Relaxed structures: Pt3SSe2Te3

In Pt3SSe2Te3, every Pt atom was replaced by Zr or Re. Each began in the structure of Pt3SSe2Te3, and the atoms and the lattice relaxed within its symmetry.

Pt3SSe2Te3 (P3m1), relaxed in r2SCAN+rVV10 (VASP):
{"group": "P3m1", "cell": {"a": 3.869, "c": 15.791}, "sites": [["Pt", "1b", "1/3", "2/3", 0.3569], ["Pt", "1b", "1/3", "2/3", 0.6537], ["Pt", "1b", "1/3", "2/3", 0.9842], ["S", "1a", 0, 0, 0.5809], ["Se", "1a", 0, 0, 0.9029], ["Se", "1c", "2/3", "1/3", 0.4379], ["Te", "1a", 0, 0, 0.2682], ["Te", "1c", "2/3", "1/3", 0.0739], ["Te", "1c", "2/3", "1/3", 0.7412]]}

Pt3SSe2Te3 (P3m1), relaxed in rev-vdW-DF2 (VASP):
{"group": "P3m1", "cell": {"a": 3.912, "c": 15.143}, "sites": [["Pt", "1b", "1/3", "2/3", 0.352], ["Pt", "1b", "1/3", "2/3", 0.6538], ["Pt", "1b", "1/3", "2/3", 0.9885], ["S", "1a", 0, 0, 0.5787], ["Se", "1a", 0, 0, 0.9036], ["Se", "1c", "2/3", "1/3", 0.4366], ["Te", "1a", 0, 0, 0.2602], ["Te", "1c", "2/3", "1/3", 0.0816], ["Te", "1c", "2/3", "1/3", 0.7449]]}

Pt3SSe2Te3 (P3m1), relaxed in BEEF-vdW (VASP):
{"group": "P3m1", "cell": {"a": 3.918, "c": 16.568}, "sites": [["Pt", "1b", "1/3", "2/3", 0.3582], ["Pt", "1b", "1/3", "2/3", 0.6535], ["Pt", "1b", "1/3", "2/3", 0.9834], ["S", "1a", 0, 0, 0.5833], ["Se", "1a", 0, 0, 0.9046], ["Se", "1c", "2/3", "1/3", 0.4365], ["Te", "1a", 0, 0, 0.2722], ["Te", "1c", "2/3", "1/3", 0.0702], ["Te", "1c", "2/3", "1/3", 0.738]]}

Zr3SSe2Te3 (P3m1), relaxed in rev-vdW-DF2 (VASP):
{"group": "P3m1", "cell": {"a": 3.83, "c": 19.253}, "sites": [["S", "1a", 0, 0, 0.5831], ["Se", "1a", 0, 0, 0.9094], ["Se", "1c", "2/3", "1/3", 0.4294], ["Te", "1a", 0, 0, 0.252], ["Te", "1c", "2/3", "1/3", 0.0871], ["Te", "1c", "2/3", "1/3", 0.7499], ["Zr", "1b", "1/3", "2/3", 0.3505], ["Zr", "1b", "1/3", "2/3", 0.65], ["Zr", "1b", "1/3", "2/3", 0.9886]]}

Zr3SSe2Te3 (P3m1), relaxed in BEEF-vdW (VASP):
{"group": "P3m1", "cell": {"a": 3.882, "c": 20.498}, "sites": [["S", "1a", 0, 0, 0.5895], ["Se", "1a", 0, 0, 0.9165], ["Se", "1c", "2/3", "1/3", 0.4216], ["Te", "1a", 0, 0, 0.2555], ["Te", "1c", "2/3", "1/3", 0.0826], ["Te", "1c", "2/3", "1/3", 0.7449], ["Zr", "1b", "1/3", "2/3", 0.3482], ["Zr", "1b", "1/3", "2/3", 0.6512], ["Zr", "1b", "1/3", "2/3", 0.99]]}

Zr3SSe2Te3 (P3m1), held on the lattice of Pt3SSe2Te3, relaxed in r2SCAN+rVV10 (VASP):
{"group": "P3m1", "cell": {"a": 3.869, "c": 15.796}, "sites": [["S", "1a", 0, 0, 0.576], ["Se", "1a", 0, 0, 0.901], ["Se", "1c", "2/3", "1/3", 0.4394], ["Te", "1a", 0, 0, 0.2442], ["Te", "1c", "2/3", "1/3", 0.0966], ["Te", "1c", "2/3", "1/3", 0.7564], ["Zr", "1b", "1/3", "2/3", 0.3541], ["Zr", "1b", "1/3", "2/3", 0.6453], ["Zr", "1b", "1/3", "2/3", 0.9871]]}

Zr3SSe2Te3 (P3m1), held on the lattice of Pt3SSe2Te3, relaxed in rev-vdW-DF2 (VASP):
{"group": "P3m1", "cell": {"a": 3.912, "c": 15.143}, "sites": [["S", "1a", 0, 0, 0.5767], ["Se", "1a", 0, 0, 0.8993], ["Se", "1c", "2/3", "1/3", 0.4432], ["Te", "1a", 0, 0, 0.2452], ["Te", "1c", "2/3", "1/3", 0.0971], ["Te", "1c", "2/3", "1/3", 0.7551], ["Zr", "1b", "1/3", "2/3", 0.3576], ["Zr", "1b", "1/3", "2/3", 0.6407], ["Zr", "1b", "1/3", "2/3", 0.985]]}

Zr3SSe2Te3 (P3m1), held on the lattice of Pt3SSe2Te3, relaxed in BEEF-vdW (VASP):
{"group": "P3m1", "cell": {"a": 3.917, "c": 16.581}, "sites": [["S", "1a", 0, 0, 0.578], ["Se", "1a", 0, 0, 0.903], ["Se", "1c", "2/3", "1/3", 0.4368], ["Te", "1a", 0, 0, 0.2457], ["Te", "1c", "2/3", "1/3", 0.0947], ["Te", "1c", "2/3", "1/3", 0.7549], ["Zr", "1b", "1/3", "2/3", 0.353], ["Zr", "1b", "1/3", "2/3", 0.6462], ["Zr", "1b", "1/3", "2/3", 0.9878]]}
